Relaxed structures from a DFT study of Pb on In's site in InP (F-43m)

They can include metastable forms, forms that only their symmetry keeps from distorting, and reference structures, such as a clean host or a free molecule. Many lattices were held, and may come from another functional.

A supercell with the defect (31 In, 32 P and 1 Pb atoms, charge +1), relaxed in r2SCAN:
64
Lattice="0 11.8937 0 -11.8937 0 0 0 0 11.8937" pbc="T T T"
In -5.948 -0.001 0.001
Pb -0.001 -0.001 0.001
In -2.996 2.994 0.027
In -5.948 5.946 0.001
In -0.001 5.946 0.001
In -8.9 8.897 0.027
P -10.378 1.516 1.513
P -4.467 1.489 1.487
P -7.432 4.462 1.489
P -1.486 4.469 1.486
P -10.405 7.427 1.487
P -4.46 7.434 1.489
P -7.425 10.407 1.486
P -1.514 10.38 1.514
In -2.996 0.025 2.997
In -5.949 2.977 2.98
In -0.027 2.994 2.996
In -8.917 5.945 2.979
In -2.979 5.946 2.979
In -11.869 8.898 2.996
In -5.948 8.915 2.979
In -8.9 11.867 2.995
P -7.432 1.491 4.459
P -1.486 1.489 4.467
P -10.403 4.462 4.46
P -4.461 4.463 4.461
P -7.431 7.433 4.46
P -1.489 7.434 4.46
P -10.406 10.408 4.467
P -4.46 10.404 4.46
In -5.948 -0.001 5.948
In -0.001 0 5.948
In -8.917 2.977 5.947
In -2.979 2.977 5.948
In -5.948 5.946 5.948
In -0.001 5.946 5.948
In -8.917 8.915 5.948
In -2.979 8.914 5.947
P -10.405 1.489 7.425
P -4.46 1.491 7.432
P -7.431 4.462 7.431
P -1.489 4.462 7.432
P -10.402 7.434 7.432
P -4.46 7.434 7.431
P -7.432 10.404 7.432
P -1.486 10.407 7.425
In -8.899 0.025 8.9
In -11.869 2.994 8.9
In -5.947 2.977 8.916
In -8.917 5.946 8.916
In -2.979 5.946 8.916
In -5.948 8.915 8.917
In -0.027 8.898 8.9
In -2.996 11.867 8.9
P -7.425 1.489 10.405
P -1.514 1.515 10.378
P -10.405 4.469 10.405
P -4.46 4.462 10.402
P -7.432 7.434 10.402
P -1.486 7.427 10.405
P -10.378 10.38 10.378
P -4.467 10.407 10.406
In -8.899 2.994 11.869
In -2.996 8.898 11.869

A supercell with the defect (107 In, 108 P and 1 Pb atoms, charge +1), relaxed in r2SCAN:
216
Lattice="0 17.8406 0 -17.8406 0 0 0 0 17.8406" pbc="T T T"
In -11.88 0 0
In -5.961 0 0
In -8.92 2.977 0
In -2.997 2.998 0.027
In -5.95 5.95 0.002
In 0 5.961 0
In -14.864 8.921 0
In -8.92 8.92 -0.001
In -2.977 8.92 0
In -11.891 11.89 0.002
In 0 11.879 0
In -14.843 14.843 0.027
In -8.921 14.863 0
Pb -0.002 17.839 0.002
P -16.325 1.516 1.512
P -10.404 1.488 1.488
P -4.472 1.488 1.487
P -13.379 4.462 1.491
P -7.435 4.462 1.487
P -1.488 4.472 1.488
P -16.353 7.437 1.488
P -10.407 7.434 1.487
P -4.463 7.435 1.487
P -13.378 10.405 1.487
P -7.434 10.406 1.488
P -1.488 10.403 1.488
P -16.353 13.369 1.487
P -10.406 13.378 1.487
P -4.463 13.378 1.492
P -1.517 16.323 1.517
P -13.369 16.353 1.488
P -7.437 16.352 1.488
In -8.921 0 2.977
In -2.999 0.028 2.999
In -11.887 2.974 2.974
In -5.957 2.981 2.981
In -0.027 2.998 2.997
In -8.921 5.949 2.975
In -14.866 5.954 2.974
In -2.982 5.956 2.982
In -11.891 8.92 2.975
In -5.95 8.92 2.976
In 0 8.92 2.977
In -14.859 11.884 2.981
In -8.92 11.891 2.976
In -2.975 11.886 2.975
In -17.813 14.842 2.999
In -11.884 14.859 2.981
In -5.955 14.866 2.975
In -14.843 17.814 2.997
P -13.379 1.491 4.461
P -7.435 1.487 4.462
P -1.487 1.488 4.472
P -16.349 4.462 4.461
P -10.407 4.461 4.461
P -4.462 4.462 4.462
P -13.379 7.434 4.461
P -7.435 7.434 4.461
P -1.487 7.435 4.463
P -16.354 10.405 4.462
P -10.407 10.406 4.461
P -4.462 10.406 4.462
P -13.379 13.378 4.462
P -7.435 13.379 4.462
P -1.492 13.378 4.462
P -4.462 16.348 4.462
P -16.353 16.353 4.472
P -10.406 16.354 4.463
In -8.921 2.975 5.949
In -11.892 5.948 5.948
In -14.865 8.92 5.949
In -8.921 8.92 5.949
In -5.949 11.891 5.949
In -8.92 14.865 5.95
In -5.951 0.002 5.951
In -0.001 0 5.961
In -14.867 2.974 5.954
In -2.981 2.981 5.957
In -5.95 5.95 5.951
In -0.002 5.95 5.95
In -2.976 8.92 5.95
In -17.839 11.89 5.951
In -11.891 11.89 5.95
In -14.859 14.859 5.957
In -2.975 14.865 5.955
In -11.891 17.839 5.95
P -16.353 1.488 7.437
P -10.407 1.487 7.433
P -4.462 1.486 7.435
P -13.379 4.461 7.434
P -7.435 4.461 7.435
P -1.487 4.462 7.435
P -16.353 7.434 7.433
P -10.407 7.434 7.434
P -4.461 7.434 7.435
P -13.38 10.406 7.434
P -7.434 10.406 7.435
P -1.488 10.406 7.434
P -16.354 13.378 7.435
P -10.407 13.379 7.435
P -4.462 13.379 7.435
P -13.378 16.354 7.435
P -7.434 16.353 7.434
P -1.488 16.352 7.437
In -14.864 0 8.92
In -8.92 0.001 8.92
In -2.977 0 8.921
In -11.89 2.976 8.919
In -5.95 2.975 8.921
In 0 2.977 8.92
In -8.92 5.949 8.92
In -2.975 5.949 8.921
In -14.865 5.95 8.919
In -11.892 8.92 8.92
In -5.949 8.92 8.921
In 0.001 8.92 8.92
In -14.865 11.891 8.921
In -8.921 11.892 8.921
In -2.976 11.891 8.92
In -11.891 14.865 8.921
In -5.95 14.865 8.92
In 0 14.863 8.921
P -13.378 1.487 10.404
P -7.433 1.487 10.407
P -1.488 1.488 10.403
P -16.354 4.463 10.404
P -10.406 4.461 10.406
P -4.461 4.461 10.406
P -13.379 7.434 10.406
P -7.434 7.434 10.407
P -1.487 7.434 10.407
P -16.353 10.407 10.407
P -10.407 10.407 10.407
P -4.461 10.406 10.407
P -13.379 13.38 10.406
P -7.435 13.379 10.407
P -1.487 13.378 10.406
P -16.353 16.353 10.403
P -10.407 16.353 10.407
P -4.463 16.354 10.406
In -11.89 0.003 11.89
In 0 0 11.88
In -14.859 2.982 11.882
In -8.919 2.976 11.89
In -2.974 2.974 11.887
In -11.891 5.95 11.891
In -5.948 5.948 11.892
In -17.838 5.951 11.89
In -14.865 8.922 11.89
In -8.92 8.92 11.892
In -2.975 8.92 11.891
In -11.892 11.893 11.892
In -5.95 11.89 11.891
In -0.002 11.89 11.891
In -14.866 14.867 11.887
In -8.921 14.865 11.891
In -2.981 14.859 11.884
In -5.95 17.839 11.891
P -16.352 1.489 13.367
P -10.404 1.487 13.378
P -4.461 1.491 13.379
P -13.379 4.462 13.379
P -7.433 4.461 13.379
P -1.491 4.462 13.379
P -16.353 7.436 13.378
P -10.406 7.434 13.379
P -4.461 7.434 13.379
P -13.379 10.407 13.379
P -7.435 10.406 13.38
P -1.487 10.405 13.378
P -16.349 13.379 13.379
P -10.406 13.38 13.379
P -4.462 13.378 13.379
P -13.379 16.35 13.379
P -7.435 16.354 13.378
P -1.488 16.353 13.369
In -14.842 0.03 14.842
In -17.811 2.999 14.842
In -0.027 14.843 14.843
In -2.997 17.814 14.843
In -8.92 0 14.864
In -11.882 2.982 14.859
In -5.953 2.974 14.866
In -14.858 5.958 14.859
In -8.919 5.95 14.865
In -2.974 5.954 14.866
In -11.89 8.922 14.865
In -5.949 8.92 14.865
In 0 8.92 14.864
In -14.866 11.888 14.866
In -8.921 11.891 14.865
In -2.981 11.884 14.86
In -11.887 14.867 14.866
In -5.957 14.859 14.86
P -1.513 1.516 16.325
P -4.461 4.462 16.349
P -13.379 13.379 16.349
P -16.325 16.328 16.325
P -13.367 1.489 16.352
P -7.437 1.488 16.353
P -16.352 4.474 16.352
P -10.404 4.463 16.354
P -13.377 7.436 16.354
P -7.433 7.434 16.354
P -1.488 7.437 16.353
P -16.353 10.404 16.353
P -10.407 10.407 16.354
P -4.462 10.405 16.354
P -7.435 13.378 16.354
P -1.487 13.369 16.353
P -10.403 16.353 16.353
P -4.472 16.353 16.353
In -14.842 2.999 17.811
In -11.89 5.95 17.838
In -5.951 11.89 17.839
In -2.999 14.842 17.813

A supercell with the defect (31 In, 32 P and 1 Pb atoms, charge +1), relaxed in HSE06 with r2SCAN's correction to the forces for the k-mesh:
64
Lattice="0 11.8446 0 -11.8446 0 0 0 0 11.8446" pbc="T T T"
In -5.923 -0.001 0.002
Pb 0 0 0
In -2.983 2.981 0.027
In -5.923 5.922 0.001
In -0.001 5.921 0.001
In -8.864 8.861 0.027
P -10.338 1.506 1.504
P -4.449 1.482 1.481
P -7.401 4.443 1.483
P -1.481 4.45 1.481
P -10.363 7.396 1.481
P -4.441 7.404 1.483
P -1.504 10.341 1.504
P -7.395 10.364 1.481
In -2.983 0.026 2.983
In -5.924 2.965 2.967
In -0.027 2.981 2.983
In -8.88 5.921 2.967
In -2.967 5.922 2.967
In -11.819 8.862 2.983
In -5.922 8.878 2.967
In -8.864 11.818 2.983
P -7.402 1.484 4.441
P -1.48 1.482 4.449
P -10.36 4.443 4.441
P -4.442 4.444 4.442
P -7.401 7.403 4.442
P -1.483 7.404 4.441
P -10.363 10.365 4.449
P -4.441 10.362 4.441
In -0.001 -0.001 5.924
In -8.88 2.965 5.922
In -2.967 2.965 5.924
In -5.923 5.922 5.924
In -0.001 5.922 5.923
In -8.88 8.878 5.924
In -2.967 8.878 5.922
In -5.923 11.843 5.923
P -10.362 1.482 7.395
P -4.441 1.485 7.402
P -7.401 4.444 7.401
P -1.483 4.443 7.402
P -10.36 7.403 7.402
P -4.442 7.403 7.401
P -7.402 10.361 7.402
P -1.481 10.364 7.395
In -8.862 0.025 8.863
In -11.819 2.981 8.863
In -5.922 2.965 8.88
In -8.88 5.922 8.88
In -2.967 5.921 8.879
In -5.924 8.878 8.88
In -0.027 8.862 8.863
In -2.984 11.818 8.864
P -1.505 1.506 10.338
P -10.338 10.34 10.338
P -7.394 1.482 10.363
P -4.441 4.443 10.36
P -10.362 4.45 10.363
P -7.402 7.403 10.36
P -1.48 7.396 10.362
P -4.449 10.364 10.363
In -8.862 2.982 11.819
In -2.983 8.861 11.819

A supercell with the defect (31 In, 32 P and 1 Pb atoms, charge +1), relaxed in PBEsol with r2SCAN's correction to the forces for the k-mesh:
64
Lattice="0 11.8636 0 -11.8636 0 0 0 0 11.8636" pbc="T T T"
In -5.932 0 0.001
Pb -0.001 -0.001 0.001
In -2.987 2.985 0.027
In 0 5.931 0.001
In -8.88 8.876 0.027
P -10.352 1.512 1.509
P -4.457 1.485 1.483
P -7.412 4.451 1.485
P -1.482 4.458 1.482
P -10.38 7.408 1.484
P -4.449 7.414 1.486
P -7.406 10.381 1.482
P -1.51 10.354 1.51
In -2.988 0.025 2.988
In -5.934 2.97 2.972
In -0.027 2.985 2.987
In -8.894 5.93 2.972
In -2.972 5.93 2.971
In -11.84 8.877 2.988
In -5.934 8.892 2.971
In -8.88 11.837 2.987
P -7.414 1.487 4.448
P -10.376 4.45 4.448
P -4.449 4.451 4.45
P -7.413 7.414 4.449
P -1.487 7.415 4.449
P -4.449 10.376 4.448
P -1.483 1.485 4.456
P -10.379 10.381 4.456
In -5.932 0 5.931
In -0.001 0 5.933
In -8.894 2.969 5.933
In -2.971 2.97 5.934
In -5.931 5.932 5.933
In 0 5.931 5.932
In -8.894 8.893 5.934
In -2.971 8.892 5.934
P -10.379 1.485 7.406
P -4.448 1.487 7.413
P -7.412 4.452 7.411
P -1.485 4.451 7.413
P -10.376 7.416 7.413
P -4.449 7.415 7.414
P -7.413 10.378 7.413
P -1.483 10.382 7.406
In -8.877 0.025 8.878
In -11.839 2.985 8.879
In -5.932 2.97 8.893
In -8.894 5.931 8.893
In -2.97 5.93 8.894
In -5.934 8.893 8.895
In -0.026 8.877 8.879
In -2.988 11.837 8.88
P -7.405 1.485 10.378
P -1.51 1.512 10.352
P -4.448 4.45 10.375
P -10.379 4.458 10.379
P -7.415 7.416 10.375
P -1.482 7.408 10.379
P -10.351 10.354 10.352
P -4.456 10.38 10.38
In -8.877 2.985 11.839
In -2.987 8.876 11.84
In -5.932 5.931 11.862
